LiSbTe2 (C2)

This crystal was modelled from LiSbTe2 (P-3m1; itself made from CrTe by substitution) by rearranging the Li and Sb atoms into a pattern of space group C2.

How was it computed?
We optimised the atoms and lattice with plane-wave PBEsol in VASP, keeping the symmetry. We then ran the hybrid HSE06 (VASP) on the result. For comparison we relaxed it with the machine-learned potential MACE-MPA-0.

Computing times, on virtual CPUs of a shared server
Method | k-points | One run
PBEsol (VASP) | 5×5×5 | 3.9 min on 8 CPUs
HSE06 (VASP) | 3×3×3 | 9.2 min on 12 CPUs
MACE-MPA-0 | n/a | under 1 s on 1 CPU
One run is the wall time to compute the 16-atom cell from scratch, at fixed geometry with those k-points, plus any analysis of its bands, orbitals and charges, which differs between methods.

The HSE06 k-mesh misses a band edge, which was reached by a step of 0.11 eV along the PBEsol bands. Spin-orbit coupling is left out of the properties listed below, though the crystal holds Te.

Where are the atoms?
The crystal is monoclinic, C2 (No. 5), with a = 14.191 Å, b = 8.546 Å, c = 10.161 Å, β = 134.0°. Its sites are Li 4c (0.2525, 0.751, 0.0094), 2b (0, 0.021, 1/2), 2a (0, 0.772, 0); Sb 2b (0, 0.476, 1/2), 4c (0.2643, 0.496, 0.5123), 2a (0, 0.245, 0); Te 4c (0.4496, 0.498, 0.1620), 4c (0.2955, 0.247, 0.3313), 4c (0.4542, 0.005, 0.1591), 4c (0.2156, 0.247, 0.6774).

What does the calculation predict?
Band gap (eV): PBEsol gives 0.21, HSE06 gives 0.50
Formation energy (eV/atom): PBEsol gives −0.421, MACE-MPA-0 gives −0.436
Volume per atom (Å³): PBEsol gives 27.68, MACE-MPA-0 gives 28.88

What has been measured?
A sample of this composition has been made, with a cell that fits Fm-3m (Evain et al., 1992).

What is known of its stability?
At 0 K, MACE-MPA-0 finds a vibration that is very soft or unstable. In PBEsol another ordering, of space group C2/m, lies 22 meV/atom lower.